Relaxed structures: GaTe

Sheets with different numbers of (0001) layers were taken from layered GaTe, stacked as in the bulk. Each sheet stands free in vacuum, and its atoms and in-plane lattice relaxed.

A sheet of GaTe (P63/mmc), 4 layers, relaxed in PBE+D3(BJ) (GPAW):
16
Lattice="4.0722 0 0 -2.0361 3.5266 0 0 0 42.9808" pbc="T T F"
Te 2.036 1.176 6.442
Ga 0 2.351 7.728
Ga 0 2.351 10.177
Te 2.036 1.176 11.462
Te 0 2.351 14.805
Ga 2.036 1.176 16.09
Ga 2.036 1.176 18.537
Te 0 2.351 19.822
Te 2.036 1.176 23.159
Ga 0 2.351 24.443
Ga 0 2.351 26.891
Te 2.036 1.176 28.176
Te 0 2.351 31.518
Ga 2.036 1.176 32.804
Ga 2.036 1.176 35.253
Te 0 2.351 36.539
